Relaxed structures: YGa2AlN4

In YGa2AlN4, every N atom was replaced by P or As. Each began in the structure of YGa2AlN4, and the atoms and the lattice relaxed within its symmetry.

YGa2AlP4 (Pm), unstable to distortion according to a learned potential, relaxed in PBEsol (Quantum ESPRESSO):
{"group": "Pm", "cell": {"a": 6.49, "b": 3.945, "c": 7.068, "beta": 90.7}, "sites": [["Al", "1a", 0.0015, 0, 0.3281], ["Ga", "1a", 0.5032, 0, 0.6621], ["Ga", "1b", 0.5037, 0.5, 0.1803], ["P", "1a", 0.3713, 0, 0.3364], ["P", "1a", 0.8615, 0, 0.6273], ["P", "1b", 0.4146, 0.5, 0.8411], ["P", "1b", 0.8675, 0.5, 0.19], ["Y", "1b", 0.9966, 0.5, 0.8347]]}

YGa2AlAs4 (Pm), unstable to distortion according to a learned potential, relaxed in PBEsol (Quantum ESPRESSO):
{"group": "Pm", "cell": {"a": 6.746, "b": 4.086, "c": 7.339, "beta": 90.64}, "sites": [["Al", "1a", 0.0004, 0, 0.3275], ["As", "1a", 0.3707, 0, 0.3381], ["As", "1a", 0.8634, 0, 0.6285], ["As", "1b", 0.4112, 0.5, 0.8424], ["As", "1b", 0.8684, 0.5, 0.1856], ["Ga", "1a", 0.5043, 0, 0.6638], ["Ga", "1b", 0.5037, 0.5, 0.181], ["Y", "1b", 0.9978, 0.5, 0.8332]]}
